Relaxed structures: TiGeSi2O8

In TiGeSi2O8, one O atom in 24 (next to 2 Si and 1 Ti) was replaced by N, F or P. All runs used one cell of 36 atoms, in which the atoms and the lattice relaxed.

N substituting for O (next to 2 Si and 1 Ti) in TiGeSi2O8 (Immm), 1 in 24, spin-polarized, relaxed in r2SCAN (VASP):
{"group": "Imm2", "cell": {"a": 6.126, "b": 16.804, "c": 6.228}, "sites": [["Ge", "2b", 0, 0.5, 0.4986], ["Ge", "4d", 0, 0.1665, 0.4975], ["N", "2a", 0, 0, 0.1884], ["O", "2a", 0, 0, 0.8165], ["O", "2b", 0, 0.5, 0.1846], ["O", "2b", 0, 0.5, 0.8147], ["O", "4d", 0, 0.1669, 0.8145], ["O", "4d", 0, 0.1682, 0.184], ["O", "4d", 0, 0.3333, 0.8157], ["O", "4d", 0, 0.3336, 0.1839], ["O", "8e", 0.2071, 0.4188, 0.5005], ["O", "8e", 0.2073, 0.2479, 0.4995], ["O", "8e", 0.208, 0.0855, 0.4997], ["Si", "4d", 0, 0.0835, 0.9996], ["Si", "4d", 0, 0.2514, 0.9999], ["Si", "4d", 0, 0.4156, 0.9995], ["Ti", "2a", 0, 0, 0.5095], ["Ti", "4d", 0, 0.3329, 0.5002]]}

N substituting for O (next to 2 Si and 1 Ti) in TiGeSi2O8 (Immm), 1 in 24, spin-polarized, relaxed in PBEsol (Quantum ESPRESSO):
{"group": "Imm2", "cell": {"a": 6.146, "b": 16.795, "c": 6.234}, "sites": [["Ge", "2b", 0, 0.5, 0.499], ["Ge", "4d", 0, 0.1665, 0.4975], ["N", "2a", 0, 0, 0.1891], ["O", "2a", 0, 0, 0.816], ["O", "2b", 0, 0.5, 0.1845], ["O", "2b", 0, 0.5, 0.815], ["O", "4d", 0, 0.1669, 0.8145], ["O", "4d", 0, 0.1682, 0.1839], ["O", "4d", 0, 0.3333, 0.8154], ["O", "4d", 0, 0.3337, 0.1843], ["O", "8e", 0.2067, 0.4184, 0.5007], ["O", "8e", 0.2071, 0.2484, 0.4995], ["O", "8e", 0.2077, 0.0851, 0.4996], ["Si", "4d", 0, 0.0832, 0.9995], ["Si", "4d", 0, 0.2514, 0.9999], ["Si", "4d", 0, 0.4156, 0.9995], ["Ti", "2a", 0, 0, 0.5073], ["Ti", "4d", 0, 0.3328, 0.5005]]}

F substituting for O (next to 2 Si and 1 Ti) in TiGeSi2O8 (Immm), 1 in 24, spin-polarized, relaxed in r2SCAN (VASP):
{"group": "Imm2", "cell": {"a": 6.055, "b": 16.954, "c": 6.249}, "sites": [["F", "2a", 0, 0, 0.8028], ["Ge", "2b", 0, 0.5, 0.4979], ["Ge", "4d", 0, 0.1665, 0.5081], ["O", "2a", 0, 0, 0.1674], ["O", "2b", 0, 0.5, 0.1842], ["O", "2b", 0, 0.5, 0.814], ["O", "4d", 0, 0.1679, 0.82], ["O", "4d", 0, 0.1681, 0.1897], ["O", "4d", 0, 0.3344, 0.1853], ["O", "4d", 0, 0.3347, 0.8165], ["O", "8e", 0.2064, 0.0851, 0.5016], ["O", "8e", 0.2082, 0.247, 0.5029], ["O", "8e", 0.2123, 0.4196, 0.495], ["Si", "4d", 0, 0.0896, 0.0103], ["Si", "4d", 0, 0.2541, 0.0024], ["Si", "4d", 0, 0.4161, 0.001], ["Ti", "2a", 0, 0, 0.468], ["Ti", "4d", 0, 0.3328, 0.5004]]}

F substituting for O (next to 2 Si and 1 Ti) in TiGeSi2O8 (Immm), 1 in 24, spin-polarized, relaxed in PBEsol (Quantum ESPRESSO):
{"group": "Imm2", "cell": {"a": 6.071, "b": 16.953, "c": 6.261}, "sites": [["F", "2a", 0, 0, 0.8035], ["Ge", "2b", 0, 0.5, 0.4986], ["Ge", "4d", 0, 0.1665, 0.5078], ["O", "2a", 0, 0, 0.1676], ["O", "2b", 0, 0.5, 0.1841], ["O", "2b", 0, 0.5, 0.8146], ["O", "4d", 0, 0.168, 0.82], ["O", "4d", 0, 0.1683, 0.1892], ["O", "4d", 0, 0.3345, 0.1858], ["O", "4d", 0, 0.3348, 0.8164], ["O", "8e", 0.2057, 0.0845, 0.5016], ["O", "8e", 0.2076, 0.2475, 0.5028], ["O", "8e", 0.2116, 0.419, 0.4952], ["Si", "4d", 0, 0.0896, 0.0096], ["Si", "4d", 0, 0.254, 0.0025], ["Si", "4d", 0, 0.4162, 0.0012], ["Ti", "2a", 0, 0, 0.4668], ["Ti", "4d", 0, 0.3328, 0.5006]]}

P substituting for O (next to 2 Si and 1 Ti) in TiGeSi2O8 (Immm), 1 in 24, spin-polarized, relaxed in r2SCAN (VASP):
{"group": "Imm2", "cell": {"a": 6.127, "b": 17.008, "c": 6.432}, "sites": [["Ge", "2b", 0, 0.5, 0.4857], ["Ge", "4d", 0, 0.1666, 0.4873], ["O", "2a", 0, 0, 0.8383], ["O", "2b", 0, 0.5, 0.1792], ["O", "2b", 0, 0.5, 0.8168], ["O", "4d", 0, 0.1708, 0.8169], ["O", "4d", 0, 0.1732, 0.1792], ["O", "4d", 0, 0.3336, 0.1794], ["O", "4d", 0, 0.3354, 0.8149], ["O", "8e", 0.2017, 0.4169, 0.4871], ["O", "8e", 0.206, 0.0869, 0.5117], ["O", "8e", 0.2063, 0.2466, 0.4958], ["P", "2a", 0, 0, 0.2127], ["Si", "4d", 0, 0.094, 0.9937], ["Si", "4d", 0, 0.2555, 0.998], ["Si", "4d", 0, 0.4156, 0.9985], ["Ti", "2a", 0, 0, 0.5583], ["Ti", "4d", 0, 0.3319, 0.4976]]}

P substituting for O (next to 2 Si and 1 Ti) in TiGeSi2O8 (Immm), 1 in 24, spin-polarized, relaxed in PBEsol (Quantum ESPRESSO):
{"group": "Imm2", "cell": {"a": 6.129, "b": 17.047, "c": 6.429}, "sites": [["Ge", "2b", 0, 0.5, 0.4883], ["Ge", "4d", 0, 0.1667, 0.4876], ["O", "2a", 0, 0, 0.8404], ["O", "2b", 0, 0.5, 0.179], ["O", "2b", 0, 0.5, 0.8163], ["O", "4d", 0, 0.1712, 0.8156], ["O", "4d", 0, 0.1736, 0.1788], ["O", "4d", 0, 0.3342, 0.1794], ["O", "4d", 0, 0.3359, 0.814], ["O", "8e", 0.202, 0.4165, 0.4876], ["O", "8e", 0.205, 0.086, 0.5107], ["O", "8e", 0.2063, 0.2468, 0.4952], ["P", "2a", 0, 0, 0.2131], ["Si", "4d", 0, 0.0951, 0.9944], ["Si", "4d", 0, 0.2562, 0.9974], ["Si", "4d", 0, 0.4157, 0.9986], ["Ti", "2a", 0, 0, 0.5612], ["Ti", "4d", 0, 0.3319, 0.4981]]}
